Relaxed structures: Cd3Zn5S6Se2

In Cd3Zn5S6Se2, every Zn atom was replaced by Mg or Hg. Each began in the structure of Cd3Zn5S6Se2, and the atoms and the lattice relaxed within its symmetry.

Cd3Zn5S6Se2 (P3m1), relaxed in HSE06 (VASP):
{"group": "P3m1", "cell": {"a": 3.992, "c": 26.409}, "sites": [["Cd", "1a", 0, 0, 0.4888], ["Cd", "1b", "1/3", "2/3", 0.7668], ["Cd", "1c", "2/3", "1/3", 0.6224], ["S", "1a", 0, 0, 0.0946], ["S", "1a", 0, 0, 0.5847], ["S", "1b", "1/3", "2/3", 0.4515], ["S", "1b", "1/3", "2/3", 0.8627], ["S", "1c", "2/3", "1/3", 0.3362], ["S", "1c", "2/3", "1/3", 0.9787], ["Se", "1b", "1/3", "2/3", 0.2147], ["Se", "1c", "2/3", "1/3", 0.7222], ["Zn", "1a", 0, 0, 0.0057], ["Zn", "1b", "1/3", "2/3", 0.1214], ["Zn", "1b", "1/3", "2/3", 0.3629], ["Zn", "1c", "2/3", "1/3", 0.2473], ["Zn", "1c", "2/3", "1/3", 0.8898]]}

Cd3Mg5S6Se2 (P3m1), relaxed in PBEsol (our DFT code):
{"group": "P3m1", "cell": {"a": 4.097, "c": 26.641}, "sites": [["Cd", "1a", 0, 0, 0.4945], ["Cd", "1b", "1/3", "2/3", 0.7593], ["Cd", "1c", "2/3", "1/3", 0.6212], ["Mg", "1a", 0, 0, 0.0007], ["Mg", "1b", "1/3", "2/3", 0.1206], ["Mg", "1b", "1/3", "2/3", 0.3705], ["Mg", "1c", "2/3", "1/3", 0.2519], ["Mg", "1c", "2/3", "1/3", 0.8805], ["S", "1a", 0, 0, 0.0927], ["S", "1a", 0, 0, 0.5892], ["S", "1b", "1/3", "2/3", 0.4624], ["S", "1b", "1/3", "2/3", 0.8537], ["S", "1c", "2/3", "1/3", 0.3435], ["S", "1c", "2/3", "1/3", 0.9726], ["Se", "1b", "1/3", "2/3", 0.2172], ["Se", "1c", "2/3", "1/3", 0.7199]]}

Cd3Mg5S6Se2 (P3m1), relaxed in HSE06 (VASP):
{"group": "P3m1", "cell": {"a": 4.114, "c": 26.803}, "sites": [["Cd", "1a", 0, 0, 0.4933], ["Cd", "1b", "1/3", "2/3", 0.7606], ["Cd", "1c", "2/3", "1/3", 0.6215], ["Mg", "1a", 0, 0, 0.0017], ["Mg", "1b", "1/3", "2/3", 0.1208], ["Mg", "1b", "1/3", "2/3", 0.3688], ["Mg", "1c", "2/3", "1/3", 0.2509], ["Mg", "1c", "2/3", "1/3", 0.8823], ["S", "1a", 0, 0, 0.0931], ["S", "1a", 0, 0, 0.5885], ["S", "1b", "1/3", "2/3", 0.4602], ["S", "1b", "1/3", "2/3", 0.8555], ["S", "1c", "2/3", "1/3", 0.342], ["S", "1c", "2/3", "1/3", 0.9738], ["Se", "1b", "1/3", "2/3", 0.2168], ["Se", "1c", "2/3", "1/3", 0.7206]]}

Cd3Hg5S6Se2 (P3m1), relaxed in PBEsol (our DFT code):
{"group": "P3m1", "cell": {"a": 4.184, "c": 27.376}, "sites": [["Cd", "1a", 0, 0, 0.4999], ["Cd", "1b", "1/3", "2/3", 0.7528], ["Cd", "1c", "2/3", "1/3", 0.6212], ["Hg", "1a", 0, 0, 0.9976], ["Hg", "1b", "1/3", "2/3", 0.1207], ["Hg", "1b", "1/3", "2/3", 0.3782], ["Hg", "1c", "2/3", "1/3", 0.2553], ["Hg", "1c", "2/3", "1/3", 0.8747], ["S", "1a", 0, 0, 0.0909], ["S", "1a", 0, 0, 0.5923], ["S", "1b", "1/3", "2/3", 0.4712], ["S", "1b", "1/3", "2/3", 0.845], ["S", "1c", "2/3", "1/3", 0.3477], ["S", "1c", "2/3", "1/3", 0.9679], ["Se", "1b", "1/3", "2/3", 0.2178], ["Se", "1c", "2/3", "1/3", 0.7173]]}

Cd3Hg5S6Se2 (P3m1), relaxed in HSE06 (VASP):
{"group": "P3m1", "cell": {"a": 4.227, "c": 27.623}, "sites": [["Cd", "1a", 0, 0, 0.4993], ["Cd", "1b", "1/3", "2/3", 0.7529], ["Cd", "1c", "2/3", "1/3", 0.6211], ["Hg", "1a", 0, 0, 0.9984], ["Hg", "1b", "1/3", "2/3", 0.1216], ["Hg", "1b", "1/3", "2/3", 0.3773], ["Hg", "1c", "2/3", "1/3", 0.2545], ["Hg", "1c", "2/3", "1/3", 0.8753], ["S", "1a", 0, 0, 0.0913], ["S", "1a", 0, 0, 0.5919], ["S", "1b", "1/3", "2/3", 0.4704], ["S", "1b", "1/3", "2/3", 0.8452], ["S", "1c", "2/3", "1/3", 0.3473], ["S", "1c", "2/3", "1/3", 0.9682], ["Se", "1b", "1/3", "2/3", 0.2181], ["Se", "1c", "2/3", "1/3", 0.7175]]}
